Relaxed structures: MnIr7

In MnIr7, one Mn atom in 4 was replaced by V or Mo. All runs used one cell of 32 atoms, in which the atoms and the lattice relaxed.

MnIr7 (I4/mmm), spin-polarized, relaxed in r2SCAN+rVV10:
{"group": "I4/mmm", "cell": {"a": 5.405, "c": 7.656}, "sites": [["Ir", "2b", 0, 0, 0.5], ["Ir", "4c", 0, 0.5, 0], ["Ir", "8f", 0.25, 0.25, 0.25], ["Mn", "2a", 0, 0, 0]]}

V substituting for Mn in MnIr7 (I4/mmm), 1 in 4, spin-polarized, relaxed in r2SCAN:
{"group": "I4/mmm", "cell": {"a": 7.669, "c": 15.341}, "sites": [["Ir", "4c", 0, 0.5, 0], ["Ir", "4e", 0, 0, 0.2513], ["Ir", "8f", 0.25, 0.25, 0.25], ["Ir", "8h", 0.2475, 0.2475, 0], ["Ir", "16n", 0, 0.2475, 0.1233], ["Ir", "16n", 0, 0.2497, 0.3749], ["Mn", "2b", 0, 0, 0.5], ["Mn", "4d", 0, 0.5, 0.25], ["V", "2a", 0, 0, 0]]}

V substituting for Mn in MnIr7 (I4/mmm), 1 in 4, spin-polarized, relaxed in PBEsol:
{"group": "I4/mmm", "cell": {"a": 7.622, "c": 15.238}, "sites": [["Ir", "4c", 0, 0.5, 0], ["Ir", "4e", 0, 0, 0.2506], ["Ir", "8f", 0.25, 0.25, 0.25], ["Ir", "8h", 0.2493, 0.2493, 0], ["Ir", "16n", 0, 0.2488, 0.1241], ["Ir", "16n", 0, 0.2498, 0.375], ["Mn", "2b", 0, 0, 0.5], ["Mn", "4d", 0, 0.5, 0.25], ["V", "2a", 0, 0, 0]]}

V substituting for Mn in MnIr7 (I4/mmm), 1 in 4, spin-polarized, relaxed in r2SCAN+rVV10:
{"group": "I4/mmm", "cell": {"a": 7.646, "c": 15.294}, "sites": [["Ir", "4c", 0, 0.5, 0], ["Ir", "4e", 0, 0, 0.2512], ["Ir", "8f", 0.25, 0.25, 0.25], ["Ir", "8h", 0.2477, 0.2477, 0], ["Ir", "16n", 0, 0.2476, 0.1234], ["Ir", "16n", 0, 0.2497, 0.375], ["Mn", "2b", 0, 0, 0.5], ["Mn", "4d", 0, 0.5, 0.25], ["V", "2a", 0, 0, 0]]}

Mo substituting for Mn in MnIr7 (I4/mmm), 1 in 4, spin-polarized, relaxed in r2SCAN:
{"group": "I4/mmm", "cell": {"a": 7.683, "c": 15.367}, "sites": [["Ir", "4c", 0, 0.5, 0], ["Ir", "4e", 0, 0, 0.2515], ["Ir", "8f", 0.25, 0.25, 0.25], ["Ir", "8h", 0.249, 0.249, 0], ["Ir", "16n", 0, 0.2487, 0.124], ["Ir", "16n", 0, 0.2497, 0.375], ["Mn", "2b", 0, 0, 0.5], ["Mn", "4d", 0, 0.5, 0.25], ["Mo", "2a", 0, 0, 0]]}

Mo substituting for Mn in MnIr7 (I4/mmm), 1 in 4, spin-polarized, relaxed in PBEsol:
{"group": "I4/mmm", "cell": {"a": 7.634, "c": 15.267}, "sites": [["Ir", "4c", 0, 0.5, 0], ["Ir", "4e", 0, 0, 0.2508], ["Ir", "8f", 0.25, 0.25, 0.25], ["Ir", "8h", 0.2495, 0.2495, 0.5], ["Ir", "16n", 0, 0.2498, 0.3751], ["Ir", "16n", 0, 0.25, 0.1248], ["Mn", "2b", 0, 0, 0.5], ["Mn", "4d", 0, 0.5, 0.25], ["Mo", "2a", 0, 0, 0]]}

Mo substituting for Mn in MnIr7 (I4/mmm), 1 in 4, spin-polarized, relaxed in r2SCAN+rVV10:
{"group": "I4/mmm", "cell": {"a": 7.659, "c": 15.32}, "sites": [["Ir", "4c", 0, 0.5, 0], ["Ir", "4e", 0, 0, 0.2514], ["Ir", "8f", 0.25, 0.25, 0.25], ["Ir", "8h", 0.2492, 0.2492, 0], ["Ir", "16n", 0, 0.2488, 0.1241], ["Ir", "16n", 0, 0.2497, 0.3751], ["Mn", "2b", 0, 0, 0.5], ["Mn", "4d", 0, 0.5, 0.25], ["Mo", "2a", 0, 0, 0]]}
